Magnetic moments of Sc4TiMn24 (I-43m)

The starting structure is that of Re24Ti5 (I-43m), with Re replaced by Mn, and the Ti on one of its sites replaced by Sc.

Method
VASP relaxed the atoms and the lattice in PBE, with PBE PAW potentials (Sc_sv, Ti_pv, Mn_pv), a 520 eV cutoff, Gaussian smearing of 0.1 eV and 4×4×4 k-points along the computed cell's own vectors. The spins are collinear and spin–orbit coupling is left out, so no moment has an orbital part. An atom's moment is the part within a sphere round it, so the atoms' moments needn't add up to the cell's. In a test, such moments on V to Ni lay typically 0.2 to 0.4 μB from measured ordered moments.

Computing times, on virtual CPUs of a shared Intel Xeon server
Method | k-points | Work | Runs | Total CPU time
PBE (VASP) | 4×4×4 | 1 cell of 29 atoms, relaxed | 2 | 2.7 h
A total includes any relaxation, mostly from another method's geometry, and further runs for band edges, spin states, other properties or references, whose cells and meshes can differ.

The PBE formation energy is against the pure elements, each relaxed by the same method, and has no fitted corrections. In a test on known compounds, such values lay typically 0.05 eV per atom from measured enthalpies, and over 0.18 in one case of ten. It doesn't show whether the crystal is stable against other compounds.

Structure
The crystal is cubic (I-43m). Its 29-atom cell in extended XYZ format, in Å:
29
Lattice="-4.4563 4.4563 4.4563 4.4563 -4.4563 4.4563 4.4563 4.4563 -4.4563" pbc="T T T"
Sc 2.772 2.772 -2.772
Sc -2.772 2.772 2.772
Sc 2.772 -2.772 2.772
Sc 1.684 1.684 1.684
Ti 0 0 0
Mn 3.211 3.211 -0.228
Mn 1.245 -1.245 4.684
Mn -1.245 1.245 4.684
Mn 1.245 4.228 1.245
Mn 1.245 4.684 -1.245
Mn 4.684 1.245 -1.245
Mn 4.228 1.245 1.245
Mn -0.228 3.211 3.211
Mn 3.211 -0.228 3.211
Mn -1.245 4.684 1.245
Mn 4.684 -1.245 1.245
Mn 1.245 1.245 4.228
Mn 0.8 0.8 6.388
Mn -0.8 0.8 2.525
Mn 0.8 -0.8 2.525
Mn 3.657 1.932 3.657
Mn -0.8 2.525 0.8
Mn 2.525 -0.8 0.8
Mn 1.932 3.657 3.657
Mn 6.388 0.8 0.8
Mn 0.8 6.388 0.8
Mn 0.8 2.525 -0.8
Mn 2.525 0.8 -0.8
Mn 3.657 3.657 1.932

Spin moments in μB, in the same order of atoms:
PBE: −0.02 −0.02 −0.02 −0.02 0.12 0.88 0.88 0.88 0.88 0.88 0.88 0.88 0.88 0.88 0.88 0.88 0.88 −0.38 −0.38 −0.38 −0.38 −0.38 −0.38 −0.38 −0.38 −0.38 −0.38 −0.38 −0.38

Results
Net spin moment of the 29-atom cell: PBE gives 6.21 μB
Formation energy: PBE gives −0.039 eV/atom
Volume: PBE gives 12.21 Å³ per atom

In PBE the state given has antiparallel spins that don't cancel, and no gap or one of under 0.1 eV. Its spins started with sizes of 4 μB on Mn. The crystal was relaxed from a start with parallel spins. No other order was tried, so the true one is left open. The relaxation kept the symmetry of the atoms and their starting spins. Any distortions of under 0.02 Å were then averaged out.